Relaxed structures: HfTi3O8

One point defect at a time was put into HfTi3O8: O vacancy (site 1 of 3); O vacancy (site 2 of 3); Xe interstitial. The perfect cell has 36 atoms. Its lattice was held, and the atoms relaxed.

A neutral O vacancy (site 1 of 3) in HfTi3O8 (C222), 36-atom cell, spin-polarized, relaxed in r2SCAN (VASP):
35
Lattice="-5.4155 0 5.4216 2.7077 -4.9254 5.4216 2.7077 4.9254 5.4216" pbc="T T T"
Hf -2.69 0.015 2.721
Ti 1.345 -2.462 4.09
O -1.293 0.477 4.117
O 1.407 -0.476 4.182
O -0.058 -2.044 5.376
Ti 0.004 0.003 5.444
O -0.012 2.071 5.439
O 2.697 2.894 5.409
O 2.678 -2.89 5.454
Ti -1.372 -2.51 6.736
O 1.315 0.501 6.733
Ti 1.352 2.486 6.745
O 1.391 4.463 6.734
O -1.264 -0.469 6.8
O -4.082 0.454 6.764
O 0.033 -2.827 8.107
O -2.693 -2.099 8.134
Hf -2.701 0.001 8.13
Hf 2.701 0 8.113
O 2.729 2.098 8.119
O 2.762 -2.086 8.172
O -2.661 2.051 8.154
O 0.016 2.854 8.151
Ti 1.351 -2.455 9.514
O 1.23 -0.473 9.453
O 4.079 0.471 9.526
Ti -1.345 2.489 9.518
O -1.386 4.526 9.54
O -0.011 -2.09 10.842
Ti -0.011 -0.018 10.843
O -0.065 1.983 10.815
O -1.401 -0.483 12.057
Ti -1.346 -2.497 12.185
O 1.331 0.481 12.155
Ti -0.004 0.009 16.249

A neutral O vacancy (site 1 of 3) in HfTi3O8 (C222), 36-atom cell, spin-polarized, relaxed in PBEsol (VASP):
35
Lattice="-5.3973 0 5.4034 2.6986 -4.9202 5.4034 2.6986 4.9202 5.4034" pbc="T T T"
Hf -2.666 0.022 2.717
Ti 1.338 -2.454 4.068
O -1.285 0.477 4.111
O 1.416 -0.473 4.179
O 2.674 -2.891 5.428
O -0.062 -2.04 5.355
Ti 0.01 0.002 5.427
O -0.005 2.068 5.418
O 2.688 2.898 5.398
Ti -1.364 -2.501 6.709
O -4.069 0.45 6.728
O 1.307 0.504 6.71
Ti 1.343 2.481 6.729
O 1.388 4.469 6.71
O -1.246 -0.473 6.79
O 0.02 -2.824 8.085
O -2.699 -2.1 8.09
O 2.753 -2.083 8.142
Hf -2.717 -0.01 8.076
Hf 2.689 0 8.081
O 2.713 2.095 8.092
O 0.017 2.857 8.124
O -2.642 2.036 8.153
O 1.21 -0.469 9.411
Ti 1.356 -2.45 9.482
O 4.07 0.469 9.485
Ti -1.35 2.54 9.492
O -1.38 4.504 9.506
O 0.009 -2.084 10.827
Ti 0.031 -0.039 10.846
Ti 5.372 0.021 10.792
O -0.081 1.948 10.759
O -1.411 -0.481 11.991
Ti -1.344 -2.492 12.141
O 1.326 0.465 12.121

A neutral O vacancy (site 2 of 3) in HfTi3O8 (C222), 36-atom cell, spin-polarized, relaxed in r2SCAN (VASP):
35
Lattice="-5.4155 0 5.4216 2.7077 -4.9254 5.4216 2.7077 4.9254 5.4216" pbc="T T T"
Hf -2.707 0.004 2.716
Ti 1.351 -2.461 4.083
O 1.295 -0.467 4.09
O -1.355 0.447 4.16
Ti -0.002 -0.006 5.435
O 2.673 2.872 5.388
O 0.035 -2.053 5.455
O -0.066 2.055 5.485
O -4.061 0.447 6.683
O 1.358 0.475 6.71
Ti -1.363 -2.454 6.757
O -1.273 -0.475 6.782
Ti 1.357 2.465 6.76
O 1.412 4.458 6.753
O -2.663 2.095 8.042
O -2.728 -2.085 8.119
O 2.708 -2.098 8.132
Hf -2.709 0.004 8.127
Hf 2.708 -0.03 8.132
O 2.708 2.074 8.132
O 0.02 2.84 8.146
O -0.045 -2.831 8.223
Ti 1.376 -2.479 9.495
O 1.276 -0.523 9.543
Ti -1.345 2.471 9.508
O -1.435 4.451 9.483
O -1.349 0.504 9.555
O 4.057 0.475 9.555
O -2.641 -2.871 10.779
Ti 0 0.042 10.843
O 0 2.137 10.843
Ti -2.706 4.919 10.83
O -1.276 -0.523 12.143
O 1.349 0.504 12.131
Ti -1.376 -2.479 12.191

A neutral O vacancy (site 2 of 3) in HfTi3O8 (C222), 36-atom cell, spin-polarized, relaxed in PBEsol (VASP):
35
Lattice="-5.3973 0 5.4034 2.6986 -4.9202 5.4034 2.6986 4.9202 5.4034" pbc="T T T"
Hf -2.692 0 2.714
Ti 1.348 -2.455 4.065
O 1.288 -0.471 4.071
O -1.334 0.448 4.141
O 0.04 -2.052 5.442
Ti 0.005 -0.019 5.419
O 2.659 2.869 5.364
O -0.077 2.056 5.472
O -4.064 0.448 6.666
O 1.354 0.471 6.684
Ti 1.351 2.465 6.742
O 1.411 4.45 6.735
Ti -1.336 -2.448 6.758
O -1.274 -0.475 6.751
O -2.659 2.098 7.996
O -2.718 -2.086 8.087
O 2.699 -2.108 8.105
Hf -2.705 0 8.093
Hf 2.699 -0.022 8.105
O 2.699 2.063 8.105
O 0.02 2.835 8.123
O -0.04 -2.823 8.215
Ti 1.415 -2.493 9.446
O 1.258 -0.523 9.528
O -1.356 0.507 9.515
O 4.043 0.471 9.526
Ti -1.363 2.472 9.453
O -1.424 4.445 9.46
O -2.622 -2.864 10.738
Ti 0 0.135 10.807
O 0 2.102 10.807
Ti -2.703 4.901 10.791
O -1.258 -0.523 12.086
O 1.356 0.507 12.099
Ti -1.415 -2.493 12.168

A neutral Xe interstitial in HfTi3O8 (C222), 36-atom cell, relaxed in r2SCAN (VASP):
37
Lattice="-5.4155 0 5.4216 2.7077 -4.9254 5.4216 2.7077 4.9254 5.4216" pbc="T T T"
Hf -2.615 -0.006 2.662
O 1.229 -0.524 4.087
O -1.451 0.396 4.325
Ti 1.128 -2.404 4.55
O 2.672 2.692 5.356
O -0.263 -1.926 5.469
O 0.069 1.975 5.512
Ti -0.046 0.095 5.567
O 2.393 -2.231 5.91
Ti -1.816 -2.339 6.411
O -4.185 0.747 6.535
O 1.449 0.424 6.843
O -3.397 -1.622 6.896
Ti 1.411 2.336 6.891
O 1.622 4.308 6.947
O -1.224 -0.398 6.955
O 0.659 -2.948 7.982
Hf -2.905 0.033 8.014
O -2.656 2.035 8.019
O -0.052 2.814 7.979
Hf 2.839 0.061 8.311
O 2.732 2.077 8.346
O 3.088 -1.998 8.489
Xe -1.783 -2.646 9.017
Ti -1.402 2.333 9.349
Ti 1.512 -2.487 9.498
O 1.32 -0.525 9.489
O -1.375 4.308 9.466
O -1.498 0.37 9.585
O 4.143 0.519 9.909
O 0.179 1.88 10.328
Ti 0.011 -0.056 10.797
O 0.053 -1.982 10.915
Ti -2.605 4.567 10.915
O 1.359 0.613 12.092
Ti -1.416 -2.265 12.249
O -1.186 -0.306 12.305

A neutral Xe interstitial in HfTi3O8 (C222), 36-atom cell, relaxed in PBEsol (VASP):
37
Lattice="-5.3973 0 5.4034 2.6986 -4.9202 5.4034 2.6986 4.9202 5.4034" pbc="T T T"
Hf -2.61 -0.001 2.658
O 1.235 -0.522 4.081
O -1.452 0.412 4.315
Ti 1.12 -2.403 4.529
O 2.664 2.693 5.338
O -0.298 -1.913 5.396
Ti -0.039 0.096 5.543
O 0.07 1.976 5.494
O 2.378 -2.246 5.894
Ti -1.798 -2.343 6.401
O -4.161 0.742 6.509
O 1.446 0.424 6.817
O -3.379 -1.621 6.865
O -1.192 -0.419 6.945
Ti 1.406 2.336 6.87
O 1.623 4.308 6.931
O 0.635 -2.929 7.955
Hf -2.881 0.026 7.988
O -2.636 2.031 7.989
O -0.048 2.814 7.958
Hf 2.829 0.059 8.283
O 2.739 2.078 8.301
O 3.073 -2.002 8.46
Xe -1.786 -2.64 8.993
Ti -1.397 2.336 9.329
O -1.371 4.309 9.435
Ti 1.498 -2.481 9.472
O 1.316 -0.523 9.464
O -1.495 0.367 9.561
O 4.13 0.519 9.875
O 0.178 1.869 10.295
Ti 0.002 -0.052 10.76
O 0.046 -1.987 10.868
Ti -2.597 4.567 10.88
O 1.347 0.616 12.061
Ti -1.41 -2.267 12.211
O -1.183 -0.317 12.262
